Relaxed structures: TiNbGe

Films of TiNbGe were cut with (001) or (100) faces. Each has the bulk's composition, and bare surfaces. Indices refer to the conventional cell of the ordered crystal (I4/mmm). The in-plane lattice was held at the bulk's, and all atoms relaxed.

The (001) surface of TiNbGe (I4/mmm), 14.2 Å film, relaxed in r2SCAN:
12
Lattice="3.7737 0 0 0 3.7737 0 0 0 25.0431" pbc="T T F"
Ti 1.887 1.887 6.706
Ge 0 0 6.837
Nb 1.887 0 8.961
Nb 0 1.887 8.961
Ge 0 0 11.017
Ti 1.887 1.887 11.406
Ti 0 0 13.637
Ge 1.887 1.887 14.026
Nb 1.887 0 16.082
Nb 0 1.887 16.082
Ge 1.887 1.887 18.206
Ti 0 0 18.338

The (001) surface of TiNbGe (I4/mmm), 14.2 Å film, relaxed in PBEsol:
12
Lattice="3.74 0 0 0 3.74 0 0 0 25.0431" pbc="T T F"
Ti 1.87 1.87 6.747
Ge 0 0 6.87
Nb 1.87 0 8.986
Nb 0 1.87 8.986
Ge 0 0 11.028
Ti 1.87 1.87 11.415
Ti 0 0 13.628
Ge 1.87 1.87 14.015
Nb 1.87 0 16.057
Nb 0 1.87 16.057
Ge 1.87 1.87 18.173
Ti 0 0 18.296

The (100) surface of TiNbGe (I4/mmm), 11.2 Å film, relaxed in r2SCAN:
36
Lattice="14.285 0 0 0 3.7737 0 0 0 22.354" pbc="T T F"
Nb 0 0 6.294
Ge 2.047 1.887 6.384
Ge 12.238 1.887 6.384
Nb 7.143 0 6.482
Ti 4.658 1.887 6.748
Ti 9.627 1.887 6.748
Nb 0 1.887 8.193
Ti 2.52 0 8.31
Ti 11.765 0 8.31
Ge 5.118 0 8.442
Ge 9.167 0 8.442
Nb 7.143 1.887 8.354
Nb 0 0 10.127
Ge 2.04 1.887 10.161
Ge 12.245 1.887 10.161
Nb 7.143 0 10.311
Ti 4.658 1.887 10.304
Ti 9.628 1.887 10.304
Ti 2.485 0 12.05
Ti 11.8 0 12.05
Nb 0 1.887 12.043
Ge 5.102 0 12.194
Ge 9.183 0 12.194
Nb 7.143 1.887 12.227
Ge 2.024 1.887 13.913
Ge 12.261 1.887 13.913
Nb 0 0 14
Ti 4.623 1.887 14.044
Ti 9.662 1.887 14.044
Nb 7.143 0 14.161
Ti 2.485 0 15.606
Ti 11.8 0 15.606
Nb 0 1.887 15.872
Ge 5.095 0 15.97
Ge 9.19 0 15.97
Nb 7.143 1.887 16.06

The (100) surface of TiNbGe (I4/mmm), 11.2 Å film, relaxed in PBEsol:
36
Lattice="14.1979 0 0 0 3.74 0 0 0 22.354" pbc="T T F"
Nb 0 0 6.314
Ge 2.039 1.87 6.402
Ge 12.159 1.87 6.402
Nb 7.099 0 6.545
Ti 4.639 1.87 6.798
Ti 9.559 1.87 6.798
Nb 0 1.87 8.201
Ti 2.507 0 8.315
Ti 11.691 0 8.315
Nb 7.099 1.87 8.399
Ge 5.088 0 8.486
Ge 9.11 0 8.486
Nb 0 0 10.119
Ge 2.027 1.87 10.152
Ge 12.171 1.87 10.152
Nb 7.099 0 10.333
Ti 4.627 1.87 10.329
Ti 9.571 1.87 10.329
Ti 2.472 0 12.025
Ti 11.726 0 12.025
Nb 0 1.87 12.021
Ge 5.072 0 12.202
Ge 9.126 0 12.202
Nb 7.099 1.87 12.235
Ge 2.011 1.87 13.868
Ge 12.187 1.87 13.868
Nb 0 0 13.955
Ti 4.592 1.87 14.039
Ti 9.606 1.87 14.039
Nb 7.099 0 14.153
Ti 2.46 0 15.556
Ti 11.737 0 15.556
Nb 0 1.87 15.809
Ge 5.06 0 15.952
Ge 9.138 0 15.952
Nb 7.099 1.87 16.04
